Relaxed structures: Cu3TaSe3S

In Cu3TaSe3S, every Ta atom was replaced by As or Nb. Each began in the structure of Cu3TaSe3S, and the atoms and the lattice relaxed within its symmetry.

Cu3AsSe3S (R3m), held on the lattice of Cu3TaSe3S, relaxed in PBEsol (VASP):
{"group": "R3m", "cell": {"a": 7.793, "c": 9.801}, "sites": [["As", "3a", 0, 0, 0.9657], ["Cu", "9b", 0.0102, 0.5051, 0.5171], ["S", "3a", 0, 0, 0.1981], ["Se", "9b", 0.048, 0.524, 0.2616]]}
